Relaxed structures: Li5Bi

One point defect at a time was put into Li5Bi: Li vacancy (next to 3 Bi and 9 Li); Bi vacancy. The perfect cell has 24 atoms. Its lattice was held, and the atoms relaxed.

A neutral Li vacancy (next to 3 Bi and 9 Li) in Li5Bi (R32), 24-atom cell, relaxed in PBE (Quantum ESPRESSO):
{"group": "R3", "cell": {"a": 10.476, "c": 14.925}, "sites": [["Bi", "3a", 0, 0, 0.0011], ["Bi", "9b", 0.0039, 0.5046, 0.9993], ["Li", "3a", 0, 0, 0.3422], ["Li", "9b", 0.0022, 0.1711, 0.5046], ["Li", "9b", 0.0035, 0.1673, 0.1672], ["Li", "9b", 0.0045, 0.6701, 0.1654], ["Li", "9b", 0.0096, 0.5047, 0.3431], ["Li", "9b", 0.1648, 0.3343, 0.9893], ["Li", "9b", 0.1693, 0.0102, 0.8317]]}

A neutral Bi vacancy in Li5Bi (R32), 24-atom cell, relaxed in PBE (Quantum ESPRESSO):
{"group": "R32", "cell": {"a": 10.476, "c": 14.925}, "sites": [["Bi", "9d", 0, 0.4948, 0], ["Li", "6c", 0, 0, 0.3466], ["Li", "9e", 0, 0.1759, 0.5], ["Li", "9e", 0, 0.6726, 0.5], ["Li", "18f", 0.0043, 0.5055, 0.6571], ["Li", "18f", 0.0054, 0.1666, 0.1676]]}
